Trigonal Mg2Hg3Zn2Te7 from first principles

The starting structure is that of ZnTe (F-43m), with 3/7 of the Zn replaced by Hg and 2/7 of the Zn replaced by Mg in one ordered arrangement.

The geometry is from r2SCAN (VASP, 450 eV cutoff) under symmetry constraints. Single-point runs followed with the hybrid HSE06 (VASP). Values from PBEsol (VASP) follow a separate relaxation.

Computing times, on virtual CPUs of a shared Intel Xeon server
Method | k-points | One run
r2SCAN (VASP) | 6×6×6 | 5 min on 16 CPUs
PBEsol (VASP) | 6×6×6 | 3.3 min on 4 CPUs
mBEEF (VASP) | 6×6×6 | 15 min on 6 CPUs
revPBE0 (VASP) | 3×3×3 | 8.7 min on 16 CPUs
HSE06 (VASP) | 3×3×3 | 10 min on 16 CPUs
One run is the wall time to compute the 14-atom cell from scratch, at fixed geometry with those k-points, plus any analysis of its bands, orbitals and charges, which differs between methods.

Spin-orbit coupling is left out of the properties listed below, though the crystal holds Hg and Te.

Property | r2SCAN | HSE06 | PBEsol
Band gap (eV) | 0.52 | 0.93 | 0.12
Formation energy (eV/atom) | −0.524 | n/a | −0.387
Volume per atom (Å³) | 32.99 | n/a | 32.32
Harmonic-mean electron mass (m_e) | 0.062 | n/a | n/a

In r2SCAN the gap is direct; the valence edge is mainly Te p; the conduction edge is mainly Hg s and Te s. revPBE0 typically makes a semiconductor's gap 0.6 eV too wide. The hybrid revPBE0 in the program VASP disagrees on the band gap, giving 1.67 eV.

At 0 K, the machine-learned potential SevenNet-0+D3(BJ) finds no imaginary vibration in a supercell of 56 atoms.

data_Mg2Hg3Zn2Te7
_symmetry_space_group_name_H-M 'R3m'
_symmetry_Int_Tables_number 160
_cell_length_a 4.529
_cell_length_b 4.529
_cell_length_c 78.011
_cell_angle_alpha 90
_cell_angle_beta 90
_cell_angle_gamma 120
loop_
_atom_site_label
_atom_site_fract_x
_atom_site_fract_y
_atom_site_fract_z
Mg1 0 0 0.4982
Mg2 0 0 0.3564
Zn1 0 0 0.6435
Zn2 0 0 0.7854
Te1 0 0 0.9668
Te2 0 0 0.2503
Te3 0 0 0.534
Te4 0 0 0.8195
Te5 0 0 0.1087
Te6 0 0 0.3922
Te7 0 0 0.6776
Hg1 0 0 0.9305
Hg2 0 0 0.2143
Hg3 0 0 0.0725